Crystal record: TiMo2Ga2 (P4/mbm)

The starting structure is a calculated one from the Alexandria database (agm003024540).

Method
The geometry is from r2SCAN (our DFT code, 500 eV cutoff) under symmetry constraints. Single-point runs followed with the hybrid HSE06 (our DFT code). Values from PBEsol (our DFT code) and the machine-learned potential MACE-MPA-0 follow a separate relaxation.

Computing times, on virtual CPUs of a shared Intel Xeon server
Method | k-points | One run
r2SCAN (our DFT code) | 5×5×9 | 44 s on 1 CPU
r2SCAN (VASP) | 5×5×9 | not given
PBEsol (our DFT code) | 5×5×9 | 22 s on 1 CPU
r2SCAN (our DFT code, second run) | 5×5×9 | 34 s on 1 CPU
r2SCAN-L (VASP) | 5×5×9 | not given
HSE06 (our DFT code) | 5×5×9 | 56 s on 6 CPUs
MACE-MPA-0 | n/a | under 1 s on 1 CPU
One run is the wall time to compute the 10-atom cell from scratch, at fixed geometry with those k-points, plus any analysis of its bands, orbitals and charges, which differs between methods.

HSE06 tends to make a metal's bands too wide and its moments too large, so a GGA is often nearer to measurement. The density of states is a broadened average over interpolated bands, and can be 20% or more from the value at the Fermi level itself.

Structure
Tetragonal, P4/mbm (No. 127), with a = 6.691 Å, c = 3.421 Å
Ti 2a (0, 0, 0)
Ga 4g (0.128, 0.372, 0)
Mo 4h (0.326, 0.174, 1/2)

Properties
Property | r2SCAN | HSE06 | PBEsol | MACE-MPA-0
Formation energy (eV/atom) | −0.276 | n/a | −0.254 | −0.169
Volume per atom (Å³) | 15.31 | n/a | 15.05 | 15.40
Bulk modulus (GPa) | n/a | n/a | 192 | 195
Density of states at E_F (states/eV per atom) | 0.35 | 0.21 | 0.40 | n/a
Shear modulus (GPa) | n/a | n/a | 110 | 83
Debye temperature from elasticity (K) | n/a | n/a | 486 | 426
Highest phonon at Γ (cm⁻¹) | n/a | n/a | 332 | 289

It has no band gap in r2SCAN, and the states at the Fermi level are mainly Mo d and Ti d. It has none in HSE06 either.

Stability
At 0 K, PBEsol finds no imaginary vibration at the zone centre.